Relaxed structures: Ni3Al4

A uniaxial stress strained Ni3Al4 along [010]. Positive strain is tensile. The atoms and the rest of the lattice relaxed, so that the only stress is the imposed one.

Ni3Al4 (C2/m), relaxed in PBEsol (VASP):
{"group": "C2/m", "cell": {"a": 11.291, "b": 3.841, "c": 4.751, "beta": 107.72}, "sites": [["Al", "4i", 0.0815, 0.5, 0.2925], ["Al", "4i", 0.1667, 0, 0.7929], ["Ni", "2a", 0, 0, 0], ["Ni", "4i", 0.2166, 0, 0.3269]]}

Ni3Al4 (C2/m), -1% uniaxial strain along [010], relaxed in PBEsol (VASP):
{"group": "C2/m", "cell": {"a": 11.32, "b": 3.802, "c": 4.769, "beta": 107.58}, "sites": [["Al", "4i", 0.0808, 0.5, 0.2959], ["Al", "4i", 0.1669, 0, 0.795], ["Ni", "2a", 0, 0, 0], ["Ni", "4i", 0.2163, 0, 0.3268]]}

Ni3Al4 (C2/m), -0.5% uniaxial strain along [010], relaxed in PBEsol (VASP):
{"group": "C2/m", "cell": {"a": 11.305, "b": 3.821, "c": 4.761, "beta": 107.65}, "sites": [["Al", "4i", 0.0812, 0.5, 0.2942], ["Al", "4i", 0.1668, 0, 0.794], ["Ni", "2a", 0, 0, 0], ["Ni", "4i", 0.2165, 0, 0.3268]]}

Ni3Al4 (C2/m), +0.5% uniaxial strain along [010], relaxed in PBEsol (VASP):
{"group": "C2/m", "cell": {"a": 11.285, "b": 3.86, "c": 4.74, "beta": 107.8}, "sites": [["Al", "4i", 0.082, 0.5, 0.291], ["Al", "4i", 0.1665, 0, 0.7917], ["Ni", "2a", 0, 0, 0], ["Ni", "4i", 0.2168, 0, 0.3268]]}

Ni3Al4 (C2/m), +1% uniaxial strain along [010], relaxed in PBEsol (VASP):
{"group": "C2/m", "cell": {"a": 11.289, "b": 3.879, "c": 4.726, "beta": 107.9}, "sites": [["Al", "4i", 0.0826, 0.5, 0.289], ["Al", "4i", 0.1661, 0, 0.7902], ["Ni", "2a", 0, 0, 0], ["Ni", "4i", 0.217, 0, 0.3266]]}

Ni3Al4 (C2/m), +1% uniaxial strain along [010], other dimensions held, relaxed in PBEsol (VASP):
{"group": "C2/m", "cell": {"a": 11.292, "b": 3.879, "c": 4.751, "beta": 107.72}, "sites": [["Al", "4i", 0.0826, 0.5, 0.289], ["Al", "4i", 0.1668, 0, 0.7919], ["Ni", "2a", 0, 0, 0], ["Ni", "4i", 0.2168, 0, 0.3272]]}
